Relaxed structures: InAlAs2

In InAlAs2, every As atom was replaced by N or P. Each began in the structure of InAlAs2, and the atoms and the lattice relaxed within its symmetry.

InAlAs2 (P3m1), relaxed in r2SCAN (VASP):
{"group": "P3m1", "cell": {"a": 4.151, "c": 6.847}, "sites": [["Al", "1a", 0, 0, 0.4996], ["As", "1a", 0, 0, 0.8582], ["As", "1c", "2/3", "1/3", 0.3898], ["In", "1c", "2/3", "1/3", 0.0033]]}

InAlAs2 (P3m1), relaxed in PBEsol (VASP):
{"group": "P3m1", "cell": {"a": 4.148, "c": 6.83}, "sites": [["Al", "1a", 0, 0, 0.499], ["As", "1a", 0, 0, 0.8591], ["As", "1c", "2/3", "1/3", 0.3896], ["In", "1c", "2/3", "1/3", 0.0034]]}

InAlAs2 (P3m1), relaxed in LDA (ABINIT):
{"group": "P3m1", "cell": {"a": 4.104, "c": 6.761}, "sites": [["Al", "1a", 0, 0, 0.4988], ["As", "1a", 0, 0, 0.8591], ["As", "1c", "2/3", "1/3", 0.3895], ["In", "1c", "2/3", "1/3", 0.0036]]}

InAlAs2 (P3m1), relaxed in PBEsol+D3(BJ) (SIESTA):
{"group": "P3m1", "cell": {"a": 4.13, "c": 6.803}, "sites": [["Al", "1a", 0, 0, 0.4983], ["As", "1a", 0, 0, 0.8583], ["As", "1c", "2/3", "1/3", 0.3902], ["In", "1c", "2/3", "1/3", 0.0042]]}

InAlN2 (P3m1), relaxed in PBEsol+D3(BJ) (SIESTA):
{"group": "P3m1", "cell": {"a": 3.297, "c": 5.44}, "sites": [["Al", "1a", 0, 0, 0.5011], ["In", "1c", "2/3", "1/3", 0.0036], ["N", "1a", 0, 0, 0.8437], ["N", "1c", "2/3", "1/3", 0.4026]]}

InAlP2 (P3m1), held on the lattice of InAlAs2, relaxed in r2SCAN (VASP):
{"group": "P3m1", "cell": {"a": 4.151, "c": 6.848}, "sites": [["Al", "1a", 0, 0, 0.5017], ["In", "1c", "2/3", "1/3", 0.0008], ["P", "1a", 0, 0, 0.8587], ["P", "1c", "2/3", "1/3", 0.3899]]}

InAlP2 (P3m1), held on the lattice of InAlAs2, relaxed in PBEsol (VASP):
{"group": "P3m1", "cell": {"a": 4.148, "c": 6.83}, "sites": [["Al", "1a", 0, 0, 0.5011], ["In", "1c", "2/3", "1/3", 0.0009], ["P", "1a", 0, 0, 0.8596], ["P", "1c", "2/3", "1/3", 0.3894]]}

InAlP2 (P3m1), held on the lattice of InAlAs2, relaxed in LDA (ABINIT):
{"group": "P3m1", "cell": {"a": 4.104, "c": 6.761}, "sites": [["Al", "1a", 0, 0, 0.5008], ["In", "1c", "2/3", "1/3", 0.0013], ["P", "1a", 0, 0, 0.8598], ["P", "1c", "2/3", "1/3", 0.3891]]}

InAlP2 (P3m1), held on the lattice of InAlAs2, relaxed in PBEsol+D3(BJ) (SIESTA):
{"group": "P3m1", "cell": {"a": 4.13, "c": 6.803}, "sites": [["Al", "1a", 0, 0, 0.5003], ["In", "1c", "2/3", "1/3", 0.0018], ["P", "1a", 0, 0, 0.859], ["P", "1c", "2/3", "1/3", 0.3898]]}
